Crystal record: Pd6TlBBi (P-6)

Pd6TlBBi was built from Pd6AlBBi (P-6; itself made from Ni6BSi2 by substitution) by replacing Al by Tl.

Structure relaxed by r2SCAN in the program VASP. Relaxed separately: PBEsol (VASP) and the machine-learned potential SevenNet-l3i5.

Computing times, on virtual CPUs of a shared AMD EPYC server
Method | k-points | One run
r2SCAN (VASP) | 5×5×10 | not given
r2SCAN (GPAW) | 5×5×10 | 4.2 min on 8 CPUs
PBEsol (VASP) | 5×5×10 | not given
LAK (VASP) | 5×5×10 | not given
SevenNet-l3i5 | n/a | under 1 s on 1 CPU
One run is the wall time to compute the 9-atom cell from scratch, at fixed geometry with those k-points, plus any analysis of its bands, orbitals and charges, which differs between methods.

The density of states is a broadened average over interpolated bands, and can be 20% or more from the value at the Fermi level itself.

The crystal is hexagonal (P-6). Its primitive cell in extended XYZ format, in Å:
9
Lattice="0 3.6158 -6.2628 0 3.6158 6.2628 3.2191 0 0" pbc="T T T"
B 1.61 0 0
Tl 0 3.616 -2.088
Pd 0 5.637 0.005
Pd 0 0.801 1.379
Pd 1.61 2.676 -0.018
Pd 1.61 5.878 -2.309
Pd 0 4.409 4.88
Pd 1.61 2.293 -3.936
Bi 0 3.616 2.088

Property | Method and value
Formation energy (eV/atom) | r2SCAN gives −0.183, PBEsol gives −0.200, SevenNet-l3i5 gives −0.175
Volume per atom (Å³) | r2SCAN gives 16.20, PBEsol gives 15.72, SevenNet-l3i5 gives 16.36
Density of states at E_F (states/eV per atom) | r2SCAN gives 0.34, PBEsol gives 0.35

It has no band gap in r2SCAN, and the states at the Fermi level are mainly Pd d.

At 0 K, SevenNet-l3i5 finds it unstable, with imaginary vibration at the zone centre (down to 53i cm⁻¹).